Relaxed structures: MgCoGe

In MgCoGe, one Co atom in 8 was replaced by Rh or Ir. All runs used one cell of 24 atoms, in which the atoms and the lattice relaxed.

MgCoGe (P4/nmm), relaxed in r2SCAN:
{"group": "P4/nmm", "origin": 2, "cell": {"a": 3.855, "c": 6.119}, "sites": [["Co", "2a", 0.25, 0.75, 0], ["Ge", "2c", 0.25, 0.25, 0.7755], ["Mg", "2c", 0.25, 0.25, 0.3188]]}

MgCoGe (P4/nmm), relaxed in HISS:
{"group": "P4/nmm", "origin": 2, "cell": {"a": 3.885, "c": 5.975}, "sites": [["Co", "2a", 0.25, 0.75, 0], ["Ge", "2c", 0.25, 0.25, 0.7824], ["Mg", "2c", 0.25, 0.25, 0.3112]]}

Rh substituting for Co in MgCoGe (P4/nmm), 1 in 8, relaxed in r2SCAN:
{"group": "I-4m2", "cell": {"a": 7.767, "c": 12.252}, "sites": [["Co", "2b", 0, 0, 0.5], ["Co", "4f", 0, 0.5, 0.5001], ["Co", "8g", 0.2487, 0.2487, 0.5], ["Ge", "8i", 0, 0.2503, 0.6118], ["Ge", "8i", 0, 0.2583, 0.1149], ["Mg", "8i", 0, 0.2459, 0.3417], ["Mg", "8i", 0, 0.2521, 0.8399], ["Rh", "2a", 0, 0, 0]]}

Rh substituting for Co in MgCoGe (P4/nmm), 1 in 8, relaxed in PBEsol:
{"group": "I-4m2", "cell": {"a": 7.74, "c": 12.251}, "sites": [["Co", "2b", 0, 0, 0.5], ["Co", "4f", 0, 0.5, 0.5002], ["Co", "8g", 0.2489, 0.2489, 0.5], ["Ge", "8i", 0, 0.2505, 0.6111], ["Ge", "8i", 0, 0.2586, 0.1146], ["Mg", "8i", 0, 0.2456, 0.3403], ["Mg", "8i", 0, 0.2517, 0.8385], ["Rh", "2a", 0, 0, 0]]}

Rh substituting for Co in MgCoGe (P4/nmm), 1 in 8, relaxed in HSE06:
{"group": "I-4m2", "cell": {"a": 7.801, "c": 12.143}, "sites": [["Co", "2b", 0, 0, 0.5], ["Co", "4f", 0, 0.5, 0.5005], ["Co", "8g", 0.249, 0.249, 0.5], ["Ge", "8i", 0, 0.2504, 0.6098], ["Ge", "8i", 0, 0.2584, 0.1129], ["Mg", "8i", 0, 0.2457, 0.3437], ["Mg", "8i", 0, 0.2526, 0.8413], ["Rh", "2a", 0, 0, 0]]}

Ir substituting for Co in MgCoGe (P4/nmm), 1 in 8, relaxed in r2SCAN:
{"group": "I-4m2", "cell": {"a": 7.775, "c": 12.25}, "sites": [["Co", "2b", 0, 0, 0.5], ["Co", "4f", 0, 0.5, 0.0005], ["Co", "8g", 0.249, 0.249, 0.5], ["Ge", "8i", 0, 0.2507, 0.6113], ["Ge", "8i", 0, 0.2585, 0.116], ["Ir", "2a", 0, 0, 0], ["Mg", "8i", 0, 0.2446, 0.3425], ["Mg", "8i", 0, 0.2534, 0.8394]]}

Ir substituting for Co in MgCoGe (P4/nmm), 1 in 8, relaxed in PBEsol:
{"group": "I-4m2", "cell": {"a": 7.748, "c": 12.252}, "sites": [["Co", "2b", 0, 0, 0.5], ["Co", "4f", 0, 0.5, 0.0005], ["Co", "8g", 0.2493, 0.2493, 0.5], ["Ge", "8i", 0, 0.2509, 0.6104], ["Ge", "8i", 0, 0.259, 0.1159], ["Ir", "2a", 0, 0, 0], ["Mg", "8i", 0, 0.2442, 0.3412], ["Mg", "8i", 0, 0.253, 0.838]]}

Ir substituting for Co in MgCoGe (P4/nmm), 1 in 8, relaxed in HSE06:
{"group": "I-4m2", "cell": {"a": 7.807, "c": 12.151}, "sites": [["Co", "2b", 0, 0, 0.5], ["Co", "4f", 0, 0.5, 0.0002], ["Co", "8g", 0.2491, 0.2491, 0.5], ["Ge", "8i", 0, 0.2507, 0.6093], ["Ge", "8i", 0, 0.2585, 0.114], ["Ir", "2a", 0, 0, 0], ["Mg", "8i", 0, 0.2446, 0.3444], ["Mg", "8i", 0, 0.2539, 0.8407]]}

Ir substituting for Co in MgCoGe (P4/nmm), 1 in 8, relaxed in HISS:
{"group": "I-4m2", "cell": {"a": 7.823, "c": 12.015}, "sites": [["Co", "2b", 0, 0, 0.5], ["Co", "4f", 0, 0.5, 0.0003], ["Co", "8g", 0.2495, 0.2495, 0.5], ["Ge", "8i", 0, 0.2507, 0.608], ["Ge", "8i", 0, 0.2581, 0.1129], ["Ir", "2a", 0, 0, 0], ["Mg", "8i", 0, 0.2448, 0.3462], ["Mg", "8i", 0, 0.2548, 0.842]]}
